Crystal record: ScTi2MnO6 (R3)

This crystal was modelled from ScTi2VO6 (R3) by replacing V by Mn.

Method
Structure relaxed by r2SCAN in the program VASP. Relaxed separately: PBEsol (VASP) and the machine-learned potential SevenNet-l3i5.

Computing times, on virtual CPUs of a shared Intel Xeon server
Method | k-points | One run
r2SCAN (VASP) | 7×7×7 | not given
r2SCAN (GPAW) | 7×7×7 | 10 min on 8 CPUs
PBEsol (VASP) | 7×7×7 | not given
MS0 (VASP) | 7×7×7 | not given
HSE06 (VASP) | 4×4×4 | not given
SevenNet-l3i5 | n/a | under 1 s on 1 CPU
One run is the wall time to compute the 10-atom cell from scratch, at fixed geometry with those k-points, plus any analysis of its bands, orbitals and charges, which differs between methods.

r2SCAN tends to overstate a metal's moments. r2SCAN often misses the gap of magnetic compounds like this one. The formation energy's elemental references include antiferromagnetic fcc Mn. The density of states is a broadened average over interpolated bands, and can be 20% or more from the value at the Fermi level itself. The spins were started parallel, and another order may lie lower. A review of the runs doubts the spin moment per atom from HSE06 (VASP), as the run may have ended in a false, metastable or unconverged electronic or spin state.

Structure
The crystal is trigonal (R3). Its primitive cell in fractional coordinates:
a, b, c = 5.509, 5.509, 5.509 Å; α, β, γ = 56.57°, 56.57°, 56.57°
O 0.3233 0.5815 0.9309
O 0.9309 0.3233 0.5815
O 0.5815 0.9309 0.3233
O 0.831 0.4289 0.0707
O 0.0707 0.831 0.4289
O 0.4289 0.0707 0.831
Sc 0.9994 0.9994 0.9994
Ti 0.2087 0.2087 0.2087
Ti 0.7087 0.7087 0.7087
Mn 0.4929 0.4929 0.4929

Properties
Property | Method and value
Formation energy (eV/atom) | r2SCAN gives −3.162
Spin moment per atom (μB) | r2SCAN gives 0.60, PBEsol gives 0.40
Volume per atom (Å³) | r2SCAN gives 10.89, SevenNet-l3i5 gives 11.12
Bulk modulus (GPa) | SevenNet-l3i5 gives 169
Density of states at E_F (states/eV per atom) | r2SCAN gives 0.40, PBEsol gives 0.39

It has no band gap in r2SCAN, and the states at the Fermi level are mainly Ti d. PBEsol+DMFT in the program w2dynamics has no result, as it moved more charge than its fixed density allows.

Stability
At 0 K, SevenNet-l3i5 finds no imaginary vibration in a supercell of 80 atoms.